Computed properties of Zn7MgSe7Te (P3m1)

Zn7MgSe7Te was built from Cd7HgSe7Te (P3m1; itself made from CdSe by substitution) by replacing Cd by Zn, then replacing Hg by Mg.

How was it computed?
Structure relaxed by HSE06 in the program VASP. Relaxed separately: r2SCAN (VASP).

Computing times, on virtual CPUs of a shared Intel Xeon server
Method | k-points | One run
HSE06 (VASP) | 4×4×1 | 6.1 min on 16 CPUs
r2SCAN (VASP) | 8×8×1 | 5 min on 4 CPUs
OFR2 (VASP) | 8×8×1 | 4.8 min on 2 CPUs
revPBE0 (VASP) | 4×4×1 | 3.7 min on 16 CPUs
One run is the wall time to compute the 16-atom cell from scratch, at fixed geometry with those k-points, plus any analysis of its bands, orbitals and charges, which differs between methods. Semilocal runs correct the energies, forces and stresses of HSE06 (VASP) for a coarse k-mesh, and a single run's time leaves them out.

Spin-orbit coupling is left out of the properties listed below, though the crystal holds Te. The HSE06 k-mesh is coarse, which can put its gap about 0.05 eV off.

What does the calculation predict?
Property | Method and value
Band gap (eV) | HSE06 gives 1.46, r2SCAN gives 1.04
Formation energy (eV/atom) | HSE06 gives −0.887, r2SCAN gives −0.869
Volume per atom (Å³) | HSE06 gives 24.24, r2SCAN gives 23.86

In HSE06 the gap is direct; the valence edge is mainly Te p; the conduction edge is mainly Zn s and Se s. revPBE0 typically makes a semiconductor's gap 0.6 eV too wide. The hybrid revPBE0 in the program VASP disagrees on the band gap, giving 2.23 eV. PBEsol in the program VASP disagrees on the band gap, giving 0.46 eV.

What is known of its stability?
At 0 K, the machine-learned potential PET-OMAD-S finds no imaginary vibration in a supercell of 64 atoms.

Where are the atoms?
The crystal is trigonal (P3m1). Its primitive cell in fractional coordinates:
a, b, c = 4.086, 4.086, 26.818 Å; α, β, γ = 90°, 90°, 120°
Se 0.6667 0.3333 0.2169
Se 0.3333 0.6667 0.0951
Se 0.6667 0.3333 0.4697
Se 0.3333 0.6667 0.3473
Se 0.6667 0.3333 0.7138
Se 0.3333 0.6667 0.5917
Se 0.6667 0.3333 0.9732
Zn 0.6667 0.3333 0.1248
Zn 0.6667 0.3333 0.3774
Zn 0.3333 0.6667 0.4993
Zn 0.6667 0.3333 0.6214
Zn 0.3333 0.6667 0.7434
Zn 0.6667 0.3333 0.8815
Zn 0.3333 0.6667 0.0028
Te 0.3333 0.6667 0.8424
Mg 0.3333 0.6667 0.2509